Relaxed structures: Au3Cu

In Au3Cu, one Cu atom in 8 was replaced by Ni, Zn or Pt. All runs used one cell of 32 atoms, in which the atoms and the lattice relaxed.

Au3Cu (Pm-3m), relaxed in LAK (VASP):
{"group": "Pm-3m", "cell": {"a": 4.122}, "sites": [["Au", "3c", 0, 0.5, 0.5], ["Cu", "1a", 0, 0, 0]]}

Ni substituting for Cu in Au3Cu (Pm-3m), 1 in 8, relaxed in PBEsol (VASP):
{"group": "Pm-3m", "cell": {"a": 7.942}, "sites": [["Au", "12i", 0, 0.2493, 0.2493], ["Au", "12j", 0.2498, 0.2498, 0.5], ["Cu", "1b", 0.5, 0.5, 0.5], ["Cu", "3c", 0, 0.5, 0.5], ["Cu", "3d", 0, 0, 0.5], ["Ni", "1a", 0, 0, 0]]}

Zn substituting for Cu in Au3Cu (Pm-3m), 1 in 8, relaxed in PBEsol (VASP):
{"group": "Pm-3m", "cell": {"a": 7.961}, "sites": [["Au", "12i", 0, 0.2509, 0.2509], ["Au", "12j", 0.2504, 0.2504, 0.5], ["Cu", "1b", 0.5, 0.5, 0.5], ["Cu", "3c", 0, 0.5, 0.5], ["Cu", "3d", 0, 0, 0.5], ["Zn", "1a", 0, 0, 0]]}

Pt substituting for Cu in Au3Cu (Pm-3m), 1 in 8, relaxed in PBEsol (VASP):
{"group": "Pm-3m", "cell": {"a": 7.966}, "sites": [["Au", "12i", 0, 0.2528, 0.2528], ["Au", "12j", 0.2505, 0.2505, 0.5], ["Cu", "1b", 0.5, 0.5, 0.5], ["Cu", "3c", 0, 0.5, 0.5], ["Cu", "3d", 0, 0, 0.5], ["Pt", "1a", 0, 0, 0]]}

Pt substituting for Cu in Au3Cu (Pm-3m), 1 in 8, relaxed in LAK (VASP):
{"group": "Pm-3m", "cell": {"a": 8.263}, "sites": [["Au", "12i", 0, 0.2529, 0.2529], ["Au", "12j", 0.2504, 0.2504, 0.5], ["Cu", "1b", 0.5, 0.5, 0.5], ["Cu", "3c", 0, 0.5, 0.5], ["Cu", "3d", 0, 0, 0.5], ["Pt", "1a", 0, 0, 0]]}
